Computed properties of ZrPd2Co (P4/mmm)

This crystal was built from HfIr2Co (P4/mmm) by replacing Ir by Pd, then replacing Hf by Zr.

PBEsol: plane-wave DFT (VASP), gave the structure
MACE-MPA-0: machine-learned potential, relaxed for itself
SCAN+rVV10: meta-GGA DFT (VASP), at the PBEsol geometry

Computing times, on virtual CPUs of a shared Intel Xeon server
Method | k-points | One run
PBEsol (VASP) | 10×10×10 | not given
SCAN+rVV10 (VASP) | 10×10×10 | not given
MS2 (VASP) | 10×10×10 | not given
MACE-MPA-0 | n/a | under 1 s on 1 CPU
PBEsol+DMFT (w2dynamics) | 16×16×16 | 7 min on 8 CPUs
One run is the wall time to compute the 4-atom cell from scratch, at fixed geometry with those k-points, plus any analysis of its bands, orbitals and charges, which differs between methods. DMFT's k-points and times are for primitive cells, which can have fewer atoms, and one run covers its bands and all the iterations of its loop.

The anisotropy is the energy with the spins across an axis, as a mean over such directions, less that with them along it. Here that axis is the crystal's main axis of symmetry. It is the spin-orbit part alone, with no dipolar or shape energy, for a perfectly ordered crystal at 0 K, from the magnetic force theorem on a finer k-mesh than the one listed (in the first method, 17×17×16). In tests on 17 metals, PBEsol gave the measured sign for 16, but came within a factor of two for only 10. SCAN+rVV10 is the meta-GGA SCAN with nonlocal correlation for dispersion forces. Bulk ZrPd2Co was computed with parallel spins. At its relaxed geometry under PBEsol, the lower of two antiparallel starts ends about 25 meV per magnetic atom higher, and no other order was tried.

The crystal is tetragonal (P4/mmm). Its primitive cell in POSCAR format:
ZrPd2Co
1.0
3.8507 0 0
0 3.8507 0
0 0 3.9483
Co Zr Pd
1 1 2
Direct
0.5 0.5 0
0 0 0
0 0.5 0.5
0.5 0 0.5

At 0 K, PBEsol finds no imaginary vibration at the zone centre.

Property | Method and value
Formation energy (eV/atom) | PBEsol gives −0.558, MACE-MPA-0 gives −0.511
Spin moment per atom (μB) | PBEsol gives 0.18, SCAN+rVV10 gives 0.20
Volume per atom (Å³) | PBEsol gives 14.64, MACE-MPA-0 gives 15.47
Magnetocrystalline anisotropy (positive for an easy axis), in meV/atom | PBEsol gives −0.027
Magnetocrystalline anisotropy per volume (positive for an easy axis), in MJ/m³ | PBEsol gives −0.30

It has no band gap in PBEsol, and the states at the Fermi level are mainly Co d and Pd d. Dynamical mean-field theory (PBEsol+DMFT in w2dynamics; U = 7.3 eV and J = 0.88 eV on Co d) describes the paramagnet at 600 K. Such results depend on U and J. The paramagnet is a Fermi liquid. It has a mass enhancement of 1.8 and no large unscreened d moment.